Computed properties of CdNi2SiO6 (P-3m1)

This crystal was derived from CdMn2SiO6 (P-3m1; itself made from InMnO3 by substitution) by replacing Mn by Ni.

We optimised the atoms and lattice with plane-wave PBEsol in VASP, keeping the symmetry. For comparison we relaxed it with the machine-learned potential PET-OMat-S.

Computing times, on virtual CPUs of a shared server
Method | k-points | One run
PBEsol (VASP) | 11×11×3 | 2.4 min on 1 CPU
PET-OMat-S | n/a | under 1 s on 1 CPU
One run is the wall time to compute the 10-atom cell from scratch, at fixed geometry with those k-points, plus any analysis of its bands, orbitals and charges, which differs between methods.

A machine-learned potential finds that this structure, once disturbed, distorts and gains at least 228 meV per atom. The density of states is a broadened average over interpolated bands, and can be 20% or more from the value at the Fermi level itself. The properties listed below are for a state with no moment on Ni.

The crystal is trigonal (P-3m1). Its primitive cell in JSON:
{"lattice_angstrom": [[3.2945, 0.0, 0.0], [-1.6473, 2.8531, 0.0], [0.0, 0.0, 10.7321]], "species": ["O", "O", "O", "O", "O", "O", "Si", "Ni", "Ni", "Cd"], "fractional": [[0.6667, 0.3333, 0.4457], [0.3333, 0.6667, 0.5543], [0.3333, 0.6667, 0.8894], [0.6667, 0.3333, 0.1106], [0.0, 0.0, 0.307], [0.0, 0.0, 0.693], [0.0, 0.0, 0.5], [0.6667, 0.3333, 0.2758], [0.3333, 0.6667, 0.7242], [0.0, 0.0, 0.0]]}

Property | PBEsol | PET-OMat-S
Formation energy (eV/atom) | −1.115 | n/a
Volume per atom (Å³) | 10.09 | 11.19
Density of states at E_F (states/eV per atom) | 0.44 | n/a

It has no band gap in PBEsol, and the states at the Fermi level are mainly Ni d and O p.

At 0 K, PET-OMat-S finds it unstable against strain.